Relaxed structures: Hf2PtSe4Te2

In Hf2PtSe4Te2, a fraction x of the Se atoms was replaced by S. Every composition used one cell of 9 atoms with 4 of these sites, and the atoms and the lattice relaxed.

Hf2PtSe4Te2 (Cm), relaxed in r2SCAN+D3(BJ):
{"group": "Cm", "cell": {"a": 19.151, "b": 3.82, "c": 6.338, "beta": 91.3}, "sites": [["Hf", "2a", 0.1691, 0.5, 0.0096], ["Hf", "2a", 0.3448, 0, 0.0314], ["Pt", "2a", 0.4939, 0.5, 0.9953], ["Se", "2a", 0.0472, 0.5, 0.2103], ["Se", "2a", 0.2214, 0, 0.2494], ["Se", "2a", 0.3938, 0.5, 0.2757], ["Se", "2a", 0.4464, 0, 0.7684], ["Te", "2a", 0.1009, 0, 0.728], ["Te", "2a", 0.2825, 0.5, 0.7318]]}

Hf2PtSe3STe2 (Cm), relaxed in rVV10:
{"group": "Cm", "cell": {"a": 19.296, "b": 3.847, "c": 6.293, "beta": 91.84}, "sites": [["Hf", "2a", 0.171, 0.5, 0.003], ["Hf", "2a", 0.3492, 0, 0.0285], ["Pt", "2a", 0.4912, 0.5, 0.9953], ["S", "2a", 0.4444, 0, 0.7786], ["Se", "2a", 0.0479, 0.5, 0.2125], ["Se", "2a", 0.2212, 0, 0.2519], ["Se", "2a", 0.3933, 0.5, 0.2906], ["Te", "2a", 0.0983, 0, 0.7169], ["Te", "2a", 0.2836, 0.5, 0.7227]]}

Hf2PtSe2S2Te2 (Cm), relaxed in r2SCAN+D3(BJ):
{"group": "Cm", "cell": {"a": 18.897, "b": 3.769, "c": 6.272, "beta": 92.96}, "sites": [["Hf", "2a", 0.1723, 0.5, 0.0094], ["Hf", "2a", 0.3462, 0, 0.0299], ["Pt", "2a", 0.4918, 0.5, 0.9995], ["S", "2a", 0.2243, 0, 0.2253], ["S", "2a", 0.4437, 0, 0.7877], ["Se", "2a", 0.0494, 0.5, 0.2138], ["Se", "2a", 0.3945, 0.5, 0.2869], ["Te", "2a", 0.0968, 0, 0.7272], ["Te", "2a", 0.281, 0.5, 0.7201]]}

Hf2PtSe2S2Te2 (Cm), relaxed in rVV10:
{"group": "Cm", "cell": {"a": 19.153, "b": 3.826, "c": 6.26, "beta": 93.07}, "sites": [["Hf", "2a", 0.1731, 0.5, 0.0114], ["Hf", "2a", 0.3472, 0, 0.0297], ["Pt", "2a", 0.4912, 0.5, 0.999], ["S", "2a", 0.2245, 0, 0.228], ["S", "2a", 0.4426, 0, 0.7808], ["Se", "2a", 0.05, 0.5, 0.2199], ["Se", "2a", 0.3936, 0.5, 0.2941], ["Te", "2a", 0.0973, 0, 0.7218], ["Te", "2a", 0.2805, 0.5, 0.7152]]}

Hf2PtSeS3Te2 (Cm), relaxed in rVV10:
{"group": "Cm", "cell": {"a": 18.907, "b": 3.782, "c": 6.262, "beta": 92.99}, "sites": [["Hf", "2a", 0.1652, 0.5, 0.0139], ["Hf", "2a", 0.3453, 0, 0.038], ["Pt", "2a", 0.4958, 0.5, 0.9998], ["S", "2a", 0.0508, 0.5, 0.2071], ["S", "2a", 0.222, 0, 0.2269], ["S", "2a", 0.4443, 0, 0.7898], ["Se", "2a", 0.397, 0.5, 0.2996], ["Te", "2a", 0.0984, 0, 0.704], ["Te", "2a", 0.2813, 0.5, 0.721]]}

Hf2PtS4Te2 (Cm), relaxed in rVV10:
{"group": "Cm", "cell": {"a": 18.884, "b": 3.758, "c": 6.218, "beta": 91.83}, "sites": [["Hf", "2a", 0.1677, 0.5, 0.0231], ["Hf", "2a", 0.3475, 0, 0.0442], ["Pt", "2a", 0.4937, 0.5, 0.9968], ["S", "2a", 0.0484, 0.5, 0.2047], ["S", "2a", 0.2228, 0, 0.2389], ["S", "2a", 0.3937, 0.5, 0.2762], ["S", "2a", 0.4441, 0, 0.7814], ["Te", "2a", 0.1004, 0, 0.7116], ["Te", "2a", 0.2819, 0.5, 0.7231]]}
